Relaxed structures: Sr2Zn4GeSi3

Biaxial strain was applied to Sr2Zn4GeSi3 in the (001) plane. Positive strain is tensile. The atoms and the rest of the lattice relaxed, so that the only stress is the imposed one.

Sr2Zn4GeSi3 (P-4m2), relaxed in PBEsol (VASP):
{"group": "P-4m2", "cell": {"a": 4.263, "c": 10.423}, "sites": [["Ge", "1c", 0.5, 0.5, 0.5], ["Si", "1d", 0, 0, 0.5], ["Si", "2g", 0, 0.5, 0.868], ["Sr", "2g", 0, 0.5, 0.2467], ["Zn", "1a", 0, 0, 0], ["Zn", "1b", 0.5, 0.5, 0], ["Zn", "2g", 0, 0.5, 0.6358]]}

Sr2Zn4GeSi3 (P-4m2), relaxed in OFR2 (VASP):
{"group": "P-4m2", "cell": {"a": 4.273, "c": 10.409}, "sites": [["Ge", "1c", 0.5, 0.5, 0.5], ["Si", "1d", 0, 0, 0.5], ["Si", "2g", 0, 0.5, 0.8679], ["Sr", "2g", 0, 0.5, 0.2473], ["Zn", "1a", 0, 0, 0], ["Zn", "1b", 0.5, 0.5, 0], ["Zn", "2g", 0, 0.5, 0.635]]}

Sr2Zn4GeSi3 (P-4m2), relaxed in WC (SIESTA):
{"group": "P-4m2", "cell": {"a": 4.273, "c": 10.497}, "sites": [["Ge", "1c", 0.5, 0.5, 0.5], ["Si", "1d", 0, 0, 0.5], ["Si", "2g", 0, 0.5, 0.8675], ["Sr", "2g", 0, 0.5, 0.2472], ["Zn", "1a", 0, 0, 0], ["Zn", "1b", 0.5, 0.5, 0], ["Zn", "2g", 0, 0.5, 0.6359]]}

Sr2Zn4GeSi3 (P-4m2), -1% biaxial strain in the (001) plane, relaxed in r2SCAN (VASP):
{"group": "P-4m2", "cell": {"a": 4.258, "c": 10.545}, "sites": [["Ge", "1c", 0.5, 0.5, 0.5], ["Si", "1d", 0, 0, 0.5], ["Si", "2g", 0, 0.5, 0.8674], ["Sr", "2g", 0, 0.5, 0.2477], ["Zn", "1a", 0, 0, 0], ["Zn", "1b", 0.5, 0.5, 0], ["Zn", "2g", 0, 0.5, 0.6357]]}

Sr2Zn4GeSi3 (P-4m2), -1% biaxial strain in the (001) plane, relaxed in PBEsol (VASP):
{"group": "P-4m2", "cell": {"a": 4.22, "c": 10.475}, "sites": [["Ge", "1c", 0.5, 0.5, 0.5], ["Si", "1d", 0, 0, 0.5], ["Si", "2g", 0, 0.5, 0.8674], ["Sr", "2g", 0, 0.5, 0.2469], ["Zn", "1a", 0, 0, 0], ["Zn", "1b", 0.5, 0.5, 0], ["Zn", "2g", 0, 0.5, 0.6363]]}

Sr2Zn4GeSi3 (P-4m2), -1% biaxial strain in the (001) plane, relaxed in OFR2 (VASP):
{"group": "P-4m2", "cell": {"a": 4.23, "c": 10.465}, "sites": [["Ge", "1c", 0.5, 0.5, 0.5], ["Si", "1d", 0, 0, 0.5], ["Si", "2g", 0, 0.5, 0.8673], ["Sr", "2g", 0, 0.5, 0.2476], ["Zn", "1a", 0, 0, 0], ["Zn", "1b", 0.5, 0.5, 0], ["Zn", "2g", 0, 0.5, 0.6353]]}

Sr2Zn4GeSi3 (P-4m2), -1% biaxial strain in the (001) plane, relaxed in WC (SIESTA):
{"group": "P-4m2", "cell": {"a": 4.23, "c": 10.551}, "sites": [["Ge", "1c", 0.5, 0.5, 0.5], ["Si", "1d", 0, 0, 0.5], ["Si", "2g", 0, 0.5, 0.867], ["Sr", "2g", 0, 0.5, 0.2472], ["Zn", "1a", 0, 0, 0], ["Zn", "1b", 0.5, 0.5, 0], ["Zn", "2g", 0, 0.5, 0.6364]]}

Sr2Zn4GeSi3 (P-4m2), +1% biaxial strain in the (001) plane, relaxed in r2SCAN (VASP):
{"group": "P-4m2", "cell": {"a": 4.344, "c": 10.438}, "sites": [["Ge", "1c", 0.5, 0.5, 0.5], ["Si", "1d", 0, 0, 0.5], ["Si", "2g", 0, 0.5, 0.8685], ["Sr", "2g", 0, 0.5, 0.2472], ["Zn", "1a", 0, 0, 0], ["Zn", "1b", 0.5, 0.5, 0], ["Zn", "2g", 0, 0.5, 0.6347]]}

Sr2Zn4GeSi3 (P-4m2), +1% biaxial strain in the (001) plane, relaxed in PBEsol (VASP):
{"group": "P-4m2", "cell": {"a": 4.305, "c": 10.362}, "sites": [["Ge", "1c", 0.5, 0.5, 0.5], ["Si", "1d", 0, 0, 0.5], ["Si", "2g", 0, 0.5, 0.8687], ["Sr", "2g", 0, 0.5, 0.2465], ["Zn", "1a", 0, 0, 0], ["Zn", "1b", 0.5, 0.5, 0], ["Zn", "2g", 0, 0.5, 0.6352]]}

Sr2Zn4GeSi3 (P-4m2), +1% biaxial strain in the (001) plane, relaxed in OFR2 (VASP):
{"group": "P-4m2", "cell": {"a": 4.316, "c": 10.352}, "sites": [["Ge", "1c", 0.5, 0.5, 0.5], ["Si", "1d", 0, 0, 0.5], ["Si", "2g", 0, 0.5, 0.8687], ["Sr", "2g", 0, 0.5, 0.247], ["Zn", "1a", 0, 0, 0], ["Zn", "1b", 0.5, 0.5, 0], ["Zn", "2g", 0, 0.5, 0.6346]]}

Sr2Zn4GeSi3 (P-4m2), +1% biaxial strain in the (001) plane, relaxed in WC (SIESTA):
{"group": "P-4m2", "cell": {"a": 4.316, "c": 10.44}, "sites": [["Ge", "1c", 0.5, 0.5, 0.5], ["Si", "1d", 0, 0, 0.5], ["Si", "2g", 0, 0.5, 0.8681], ["Sr", "2g", 0, 0.5, 0.247], ["Zn", "1a", 0, 0, 0], ["Zn", "1b", 0.5, 0.5, 0], ["Zn", "2g", 0, 0.5, 0.6352]]}

Sr2Zn4GeSi3 (P-4m2), +2% biaxial strain in the (001) plane, relaxed in r2SCAN (VASP):
{"group": "P-4m2", "cell": {"a": 4.387, "c": 10.369}, "sites": [["Ge", "1c", 0.5, 0.5, 0.5], ["Si", "1d", 0, 0, 0.5], ["Si", "2g", 0, 0.5, 0.8695], ["Sr", "2g", 0, 0.5, 0.2467], ["Zn", "1a", 0, 0, 0], ["Zn", "1b", 0.5, 0.5, 0], ["Zn", "2g", 0, 0.5, 0.6343]]}

Sr2Zn4GeSi3 (P-4m2), +2% biaxial strain in the (001) plane, relaxed in PBEsol (VASP):
{"group": "P-4m2", "cell": {"a": 4.348, "c": 10.282}, "sites": [["Ge", "1c", 0.5, 0.5, 0.5], ["Si", "1d", 0, 0, 0.5], ["Si", "2g", 0, 0.5, 0.8697], ["Sr", "2g", 0, 0.5, 0.246], ["Zn", "1a", 0, 0, 0], ["Zn", "1b", 0.5, 0.5, 0], ["Zn", "2g", 0, 0.5, 0.6344]]}

Sr2Zn4GeSi3 (P-4m2), +2% biaxial strain in the (001) plane, relaxed in OFR2 (VASP):
{"group": "P-4m2", "cell": {"a": 4.359, "c": 10.283}, "sites": [["Ge", "1c", 0.5, 0.5, 0.5], ["Si", "1d", 0, 0, 0.5], ["Si", "2g", 0, 0.5, 0.8696], ["Sr", "2g", 0, 0.5, 0.2467], ["Zn", "1a", 0, 0, 0], ["Zn", "1b", 0.5, 0.5, 0], ["Zn", "2g", 0, 0.5, 0.6339]]}

Sr2Zn4GeSi3 (P-4m2), +2% biaxial strain in the (001) plane, relaxed in WC (SIESTA):
{"group": "P-4m2", "cell": {"a": 4.358, "c": 10.363}, "sites": [["Ge", "1c", 0.5, 0.5, 0.5], ["Si", "1d", 0, 0, 0.5], ["Si", "2g", 0, 0.5, 0.869], ["Sr", "2g", 0, 0.5, 0.2468], ["Zn", "1a", 0, 0, 0], ["Zn", "1b", 0.5, 0.5, 0], ["Zn", "2g", 0, 0.5, 0.6344]]}

Sr2Zn4GeSi3 (P-4m2), +2% biaxial strain in the (001) plane, other dimensions held, relaxed in r2SCAN (VASP):
{"group": "P-4m2", "cell": {"a": 4.387, "c": 10.491}, "sites": [["Ge", "1c", 0.5, 0.5, 0.5], ["Si", "1d", 0, 0, 0.5], ["Si", "2g", 0, 0.5, 0.8688], ["Sr", "2g", 0, 0.5, 0.247], ["Zn", "1a", 0, 0, 0], ["Zn", "1b", 0.5, 0.5, 0], ["Zn", "2g", 0, 0.5, 0.6343]]}

Sr2Zn4GeSi3 (P-4m2), +2% biaxial strain in the (001) plane, other dimensions held, relaxed in PBEsol (VASP):
{"group": "P-4m2", "cell": {"a": 4.348, "c": 10.423}, "sites": [["Ge", "1c", 0.5, 0.5, 0.5], ["Si", "1d", 0, 0, 0.5], ["Si", "2g", 0, 0.5, 0.869], ["Sr", "2g", 0, 0.5, 0.2462], ["Zn", "1a", 0, 0, 0], ["Zn", "1b", 0.5, 0.5, 0], ["Zn", "2g", 0, 0.5, 0.6349]]}

Sr2Zn4GeSi3 (P-4m2), +2% biaxial strain in the (001) plane, other dimensions held, relaxed in OFR2 (VASP):
{"group": "P-4m2", "cell": {"a": 4.359, "c": 10.409}, "sites": [["Ge", "1c", 0.5, 0.5, 0.5], ["Si", "1d", 0, 0, 0.5], ["Si", "2g", 0, 0.5, 0.869], ["Sr", "2g", 0, 0.5, 0.2468], ["Zn", "1a", 0, 0, 0], ["Zn", "1b", 0.5, 0.5, 0], ["Zn", "2g", 0, 0.5, 0.6344]]}

Sr2Zn4GeSi3 (P-4m2), +2% biaxial strain in the (001) plane, other dimensions held, relaxed in WC (SIESTA):
{"group": "P-4m2", "cell": {"a": 4.358, "c": 10.498}, "sites": [["Ge", "1c", 0.5, 0.5, 0.5], ["Si", "1d", 0, 0, 0.5], ["Si", "2g", 0, 0.5, 0.8686], ["Sr", "2g", 0, 0.5, 0.2464], ["Zn", "1a", 0, 0, 0], ["Zn", "1b", 0.5, 0.5, 0], ["Zn", "2g", 0, 0.5, 0.6351]]}
